Crystal record: GeHfN2 (R-3m)

GeHfN2 was derived from GeZrN2 (R-3m; itself made from ZrTiN2 by substitution) by replacing Zr by Hf.

How was it computed?
The geometry is from PBE (our DFT code, 420 eV cutoff) under symmetry constraints. Single-point runs followed with G0W0@PBEsol (VASP). Values from the machine-learned potential SevenNet-l3i5 follow a separate relaxation.

Computing times, on virtual CPUs of a shared Intel Xeon (Granite Rapids) server
Method | k-points | One run
PBE (our DFT code) | 10×10×10 | 21 s on 1 CPU
r2SCAN+rVV10 (VASP) | 10×10×10 | not given
PBE0 (our DFT code) | 6×6×6 | 2 min on 1 CPU
G0W0@PBEsol (VASP) | 5×5×5 | not given
SevenNet-l3i5 | n/a | under 1 s on 1 CPU
One run is the wall time to compute the 4-atom cell from scratch, at fixed geometry with those k-points, plus any analysis of its bands, orbitals and charges, which differs between methods.

A machine-learned potential finds that this structure, once disturbed, distorts and gains at least 219 meV per atom. The G0W0@PBEsol k-mesh misses a band edge, which was reached by a step of 0.46 eV along the PBE bands.

Where are the atoms?
The crystal is trigonal (R-3m). Its primitive cell in JSON:
{"lattice_angstrom": [[1.6266, 2.8173, 0.0], [-1.6266, 2.8173, 0.0], [0.0, -1.8782, 5.6552]], "species": ["N", "N", "Ge", "Hf"], "fractional": [[0.7636, 0.7636, 0.2909], [0.2364, 0.2364, 0.7091], [0.0, 0.0, 0.0], [0.5, 0.5, 0.5]]}

What does the calculation predict?
Property | Method and value
Band gap (eV) | PBE gives 0.17, G0W0@PBEsol gives 0.51
Formation energy (eV/atom) | PBE gives −0.543, SevenNet-l3i5 gives −0.552
Volume per atom (Å³) | PBE gives 12.96, SevenNet-l3i5 gives 13.13
Bulk modulus (GPa) | PBE gives 159
Shear modulus (GPa) | PBE gives 97

In VASP, PBE gives a formation energy of −0.610 eV/atom. The hybrid PBE0 in our DFT code disagrees on the band gap, giving 1.37 eV. Local-orbital optB88-vdW in the program CP2K disagrees on the formation energy, giving −0.867 eV/atom.

What is known of its stability?
At 0 K, PBE finds it unstable, with imaginary vibration at the zone centre (down to 160i cm⁻¹).